InGaBP3 (Cm)

This crystal was modelled from InGaBN3 (Cm; itself made from GaN by substitution) by replacing N by P.

How was it computed?
We optimised the atoms and lattice with plane-wave PBE in VASP, keeping the symmetry. We then ran the hybrid HSE06@PBE (GPAW) on the result. For comparison we relaxed it with the machine-learned potential MACE-MPA-0.

Computing times, on virtual CPUs of a shared server
Method | k-points | One run
PBE (VASP) | 7×5×7 | not given
HSE06@PBE (GPAW) | 4×3×4 | 8.7 min on 8 CPUs
MACE-MPA-0 | n/a | under 1 s on 1 CPU
One run is the wall time to compute the 12-atom cell from scratch, at fixed geometry with those k-points, plus any analysis of its bands, orbitals and charges, which differs between methods.

The formation energy's elemental references include orthorhombic P.

Where are the atoms?
The crystal is monoclinic (Cm). Its primitive cell in fractional coordinates:
a, b, c = 3.713, 6.091, 10.277 Å; α, β, γ = 89.88°, 100.41°, 90°
B 0.1013 0.4872 0.2026
B 0.5564 0.9854 0.1127
P 0.0953 0.8401 0.1906
P 0.5622 0.343 0.1244
P 0.7915 0.9071 0.583
P 0.1946 0.4007 0.3892
P 0.4636 0.8877 0.9271
P 0.8928 0.3889 0.7857
Ga 0.454 0.5001 0.9081
Ga 0.9036 0.0102 0.8072
In 0.7714 0.5052 0.5428
In 0.2133 0.9944 0.4266

What does the calculation predict?
Property | Method and value
Band gap (eV) | PBE gives 0.31, HSE06@PBE gives 0.94
Formation energy (eV/atom) | PBE gives −0.075, MACE-MPA-0 gives −0.062
Volume per atom (Å³) | PBE gives 19.05, MACE-MPA-0 gives 19.11
Bulk modulus (GPa) | MACE-MPA-0 gives 76
Harmonic-mean electron mass (m_e) | PBE gives 0.373
Harmonic-mean hole mass (m_e) | PBE gives 0.35

In PBE the gap is direct; the valence edge is mainly P p.

What is known of its stability?
At 0 K, MACE-MPA-0 finds no imaginary vibration in a supercell of 48 atoms.